Relaxed structures: CdZn2O3

One point defect at a time was put into CdZn2O3: O vacancy (site 2 of 3); Cd vacancy; H interstitial. The perfect cell has 36 atoms. Its lattice was held, and the atoms relaxed.

A neutral O vacancy (site 2 of 3) in CdZn2O3 (Cc), 36-atom cell, relaxed in r2SCAN:
35
Lattice="1.051 -5.0404 5.4175 1.051 5.0404 5.4175 -7.5907 0 5.4016" pbc="T T T"
O 0.069 0.994 2.218
Cd -0.954 -0.886 2.752
O -3.81 0.814 4.72
O -0.882 -0.9 4.932
Cd -1.61 1.261 5.254
Zn -1.837 -2.548 5.428
Zn -4.681 -0.81 5.423
Cd 1.025 -4.168 5.452
Zn 0.995 -0.856 5.489
O -1.717 -2.704 7.41
O -4.829 -0.824 7.408
O -4.605 2.338 7.418
O -1.948 4.209 7.367
O 0.903 -0.877 7.49
O -1.726 1.024 7.47
O 1.17 2.346 7.482
Cd -2.713 -0.837 8.013
Zn 0.098 0.812 8.15
Zn -2.758 2.56 8.121
Zn -2.743 -4.224 8.16
Zn -5.612 -2.465 8.175
Zn 0.077 -2.503 8.246
Zn -5.64 0.819 8.161
O -0.001 0.777 10.133
O -2.633 2.672 10.109
O -5.517 -2.362 10.163
O -2.654 -1.011 10.224
O -5.742 0.798 10.155
O -5.558 4.025 10.316
Zn -3.645 -2.606 10.838
Zn -0.789 -0.911 10.81
Cd -3.632 0.852 10.826
Zn -6.497 2.433 10.918
O -3.577 0.972 13.017
Cd -4.587 -0.902 13.538

A neutral O vacancy (site 2 of 3) in CdZn2O3 (Cc), 36-atom cell, relaxed in PBEsol:
35
Lattice="1.0429 -5.0264 5.4079 1.0429 5.0264 5.4079 -7.5873 0 5.4027" pbc="T T T"
O 0.066 0.99 2.215
Cd -0.953 -0.882 2.749
O -3.805 0.812 4.719
O -0.887 -0.893 4.922
Cd -1.615 1.256 5.245
Cd 1.016 -4.159 5.444
Zn -1.842 -2.539 5.423
Zn -4.681 -0.809 5.421
Zn 0.988 -0.857 5.48
O -1.728 -2.691 7.404
O -4.828 -0.822 7.403
O -4.61 2.337 7.413
O -1.949 4.195 7.36
O 0.896 -0.875 7.479
O -1.733 1.018 7.451
O 1.156 2.343 7.467
Cd -2.72 -0.831 8.009
Zn 0.088 0.811 8.137
Zn -2.763 2.55 8.112
Zn -2.749 -4.212 8.152
Zn -5.615 -2.46 8.168
Zn 0.066 -2.495 8.234
Zn -5.64 0.818 8.156
O -5.748 0.795 10.147
O -0.01 0.776 10.117
O -2.645 2.659 10.098
O -5.524 -2.361 10.153
O -2.661 -1.007 10.21
O -5.564 4.016 10.307
Zn -3.654 -2.599 10.827
Zn -0.799 -0.906 10.797
Cd -3.645 0.846 10.815
Zn -6.51 2.428 10.906
O -3.589 0.965 12.999
Cd -4.599 -0.898 13.526

A neutral Cd vacancy in CdZn2O3 (Cc), 36-atom cell, spin-polarized, relaxed in r2SCAN:
35
Lattice="1.051 -5.0404 5.4175 1.051 5.0404 5.4175 -7.5907 0 5.4016" pbc="T T T"
O 0.087 1.003 2.162
Cd -0.964 -0.822 2.778
O -4.055 0.797 4.671
O -0.723 2.788 4.693
O -0.742 -1.179 4.863
Zn -1.848 -2.611 5.45
Zn -4.698 -0.833 5.443
Zn 1.024 -0.821 5.46
Zn 0.998 2.442 5.484
O -1.711 -2.705 7.431
O -4.811 -0.812 7.418
O 0.943 -0.815 7.439
O -4.589 2.367 7.427
O -1.965 4.249 7.402
O 1.176 2.384 7.461
O -1.708 1.038 7.652
Cd -2.69 -0.819 8.005
Zn -5.637 0.839 8.141
Zn 0.128 0.849 8.131
Zn -2.735 2.574 8.117
Zn -2.761 -4.194 8.187
Zn 0.116 -2.478 8.2
Zn -5.627 -2.447 8.163
O -5.744 0.817 10.125
O 0.027 0.785 10.13
O -2.627 2.679 10.129
O -5.471 -2.334 10.151
O -2.649 -0.997 10.233
O -5.533 4.019 10.32
Cd -6.525 -4.154 10.801
Zn -3.598 -2.59 10.849
Cd -3.658 0.857 10.799
Zn -0.795 -0.886 10.851
O -3.585 1.004 12.983
Cd -4.575 -0.876 13.551

A neutral Cd vacancy in CdZn2O3 (Cc), 36-atom cell, spin-polarized, relaxed in PBEsol:
35
Lattice="1.0429 -5.0264 5.4079 1.0429 5.0264 5.4079 -7.5873 0 5.4027" pbc="T T T"
O 0.083 0.998 2.154
Cd -0.963 -0.821 2.774
O -4.05 0.798 4.667
O -0.732 2.777 4.682
O -0.751 -1.164 4.848
Zn -1.845 -2.594 5.443
Zn -4.693 -0.823 5.44
Zn 1.011 -0.821 5.446
Zn 0.983 2.438 5.467
O -1.72 -2.693 7.425
O -4.812 -0.811 7.416
O 0.936 -0.81 7.421
O -4.595 2.366 7.423
O 1.161 2.376 7.441
O -1.967 4.233 7.396
O -1.722 1.025 7.648
Cd -2.697 -0.815 8.009
Zn -5.638 0.838 8.135
Zn 0.111 0.847 8.124
Zn -2.738 2.56 8.113
Zn -2.765 -4.184 8.182
Zn 0.108 -2.469 8.19
Zn -5.634 -2.445 8.156
O -5.48 -2.333 10.138
O -5.746 0.815 10.115
O 0.021 0.786 10.123
O -2.637 2.671 10.124
O -2.659 -0.994 10.23
O -5.535 4.01 10.309
Cd -6.528 -4.147 10.788
Zn -3.61 -2.588 10.837
Zn -0.8 -0.887 10.834
Cd -3.665 0.854 10.785
O -3.597 0.998 12.96
Cd -4.589 -0.867 13.54

A neutral H interstitial in CdZn2O3 (Cc), 36-atom cell, relaxed in r2SCAN:
37
Lattice="1.051 -5.0404 5.4175 1.051 5.0404 5.4175 -7.5907 0 5.4016" pbc="T T T"
O 0.238 1.027 2.364
Cd -0.935 -0.815 2.794
O -3.954 0.865 4.717
O -0.822 2.748 4.805
O -0.888 -0.959 4.967
Zn -4.691 -0.833 5.401
Cd -1.886 0.937 5.443
Cd 1.023 -4.112 5.526
Zn -1.868 -2.57 5.497
Zn 0.943 -0.922 5.6
Zn 0.949 2.658 5.644
O -4.71 -0.86 7.401
O -4.51 2.468 7.395
O -1.632 -2.714 7.471
O 0.955 -0.79 7.531
O -1.925 4.283 7.452
O -1.695 1.044 7.611
O 1.188 2.421 7.556
Zn -5.427 0.852 7.704
Cd -2.617 -0.867 8.101
Zn -2.78 -4.168 8.154
Zn -5.608 -2.431 8.212
Zn 0.153 0.878 8.225
Zn -2.682 2.623 8.165
Zn 0.162 -2.435 8.254
H -6.579 0.925 9.462
O -2.633 2.684 10.142
O -5.527 -2.305 10.194
O 0.039 0.856 10.191
O -2.682 -0.897 10.283
O -5.996 0.875 10.255
O -5.542 4.105 10.369
Zn -3.656 -2.483 10.812
Cd -3.743 0.925 10.794
Zn -0.827 -0.763 10.902
O -3.59 1.04 12.969
Cd -4.549 -0.827 13.601

A neutral H interstitial in CdZn2O3 (Cc), 36-atom cell, relaxed in PBEsol:
37
Lattice="1.0429 -5.0264 5.4079 1.0429 5.0264 5.4079 -7.5873 0 5.4027" pbc="T T T"
O 0.257 1.022 2.394
Cd -0.933 -0.808 2.792
O -3.956 0.864 4.716
O -0.841 2.739 4.803
O -0.9 -0.956 4.958
Zn -4.693 -0.835 5.393
Cd -1.892 0.93 5.436
Cd 1.017 -4.102 5.54
Zn -1.876 -2.564 5.492
Zn 0.931 -0.914 5.589
Zn 0.932 2.647 5.634
O -4.706 -0.87 7.393
O -4.51 2.48 7.386
O -1.925 4.273 7.446
O -1.638 -2.708 7.464
O 0.947 -0.788 7.52
O 1.171 2.417 7.546
O -1.702 1.035 7.6
Zn -5.404 0.85 7.661
Zn -2.791 -4.157 8.145
Cd -2.62 -0.867 8.092
Zn -5.616 -2.43 8.21
Zn 0.154 -2.429 8.247
Zn 0.144 0.875 8.218
Zn -2.682 2.615 8.155
H -6.551 0.923 9.414
O -2.647 2.667 10.129
O -5.54 -2.306 10.189
O 0.036 0.855 10.183
O -2.697 -0.883 10.266
O -6.006 0.874 10.257
O -5.555 4.098 10.363
Zn -3.667 -2.469 10.795
Cd -3.774 0.923 10.775
Zn -0.844 -0.757 10.889
O -3.606 1.033 12.946
Cd -4.564 -0.819 13.592
